Crystal record: RuWC2 (P3m1)

This crystal was built from TaWN2 (P3m1; itself made from WN by substitution) by replacing N by C, then replacing Ta by Ru.

Method
Structure relaxed by PBEsol in the program Quantum ESPRESSO. Relaxed separately: the machine-learned potential PET-MAD-S 1.6 and r2SCAN (VASP).

Computing times, on virtual CPUs of a shared server
Method | k-points | One run
PBEsol (Quantum ESPRESSO) | 12×12×6 | 2.1 min on 1 CPU
r2SCAN (VASP) | 12×12×6 | not given
PET-MAD-S 1.6 | n/a | under 1 s on 1 CPU
One run is the wall time to compute the 4-atom cell from scratch, at fixed geometry with those k-points, plus any analysis of its bands, orbitals and charges, which differs between methods.

A machine-learned potential finds that this structure, once disturbed, distorts and gains at least 9 meV per atom. The density of states is a broadened average over interpolated bands, and can be 20% or more from the value at the Fermi level itself. The formation energy's elemental references include diamond-cubic C.

Properties
Property | PBEsol | PET-MAD-S 1.6 | r2SCAN
Formation energy (eV/atom) | 0.596 | 0.468 | 0.533
Volume per atom (Å³) | 12.05 | 12.27 | 12.33
Bulk modulus (GPa) | n/a | 260 | n/a
Density of states at E_F (states/eV per atom) | 0.35 | n/a | 0.31
Highest phonon at Γ (cm⁻¹) | n/a | 693 | n/a

It has no band gap in PBEsol, and the states at the Fermi level are mainly Ru d and W d. With 17×17×8 k-points in place of 12×12×6, PBEsol gives a density of states at E_F of 0.31 states/eV per atom.

Stability
At 0 K, local-orbital PBE in the program CP2K finds no imaginary vibration at the zone centre. In PBEsol it is unstable against its elements.

Structure
data_RuWC2
_symmetry_space_group_name_H-M 'P3m1'
_symmetry_Int_Tables_number 156
_cell_length_a 3.148
_cell_length_b 3.148
_cell_length_c 5.617
_cell_angle_alpha 90
_cell_angle_beta 90
_cell_angle_gamma 120
loop_
_atom_site_label
_atom_site_fract_x
_atom_site_fract_y
_atom_site_fract_z
C1 0.3333 0.6667 0.024
C2 0.6667 0.3333 0.4998
Ru1 0.3333 0.6667 0.372
W1 0.6667 0.3333 0.8542